W2S3Te (Pmn21)

The starting structure is that of WS2 (P6_3/mmc), with 1/4 of the S replaced by Te in one ordered arrangement.

Our DFT code relaxed the cell in PBE+D3(BJ), with our DFT code's soft PAW datasets, plane waves to 420 eV, Gaussian smearing of 0.02 eV. That geometry also served for the hybrid PBE0@PBE (GPAW). A copy was also relaxed with r2SCAN+D3(BJ) (our DFT code).

Computing times, on virtual CPUs of a shared Intel Xeon (Granite Rapids) server
Method | k-points | One run
PBE+D3(BJ) (our DFT code) | 8×5×2 | 2.2 min on 1 CPU
r2SCAN+D3(BJ) (our DFT code) | 8×5×2 | 67 s on 1 CPU
PBE0@PBE (GPAW) | 4×3×1 | not given
One run is the wall time to compute the 12-atom cell from scratch, at fixed geometry with those k-points, plus any analysis of its bands, orbitals and charges, which differs between methods.

The PBE0@PBE k-mesh misses a band edge, which was reached by a step of 0.32 eV along the PBE+D3(BJ) bands. Spin-orbit coupling is left out of the properties listed below, though the crystal holds Te and W. The formation energy's elemental references include the S8 molecule.

Property | PBE+D3(BJ) | PBE0@PBE | r2SCAN+D3(BJ)
Band gap (eV) | 0.70 | 1.78 | 0.93
Formation energy (eV/atom) | −0.716 | n/a | −0.744
Volume per atom (Å³) | 19.20 | n/a | 19.88
Bulk modulus (GPa) | 59 | n/a | 55

In PBE+D3(BJ) the gap is indirect; the valence edge is mainly W d and S p. The machine-learned potential MACE-MPA-0+D3(BJ) has no result, as it relaxes the crystal to another structure.

At 0 K, PBE+D3(BJ) finds no imaginary vibration at the zone centre.

The crystal is orthorhombic (Pmn21). Its primitive cell in fractional coordinates:
a, b, c = 3.239, 5.571, 12.765 Å; α, β, γ = 90°, 90°, 90°
S 0 0.0806 0.8733
S 0.5 0.9194 0.3733
S 0.5 0.5786 0.6339
S 0 0.4214 0.1339
S 0.5 0.5746 0.8787
S 0 0.4254 0.3787
Te 0 0.0781 0.6027
Te 0.5 0.9219 0.1027
W 0 0.0944 0.2562
W 0.5 0.9056 0.7562
W 0.5 0.5822 0.2552
W 0 0.4178 0.7552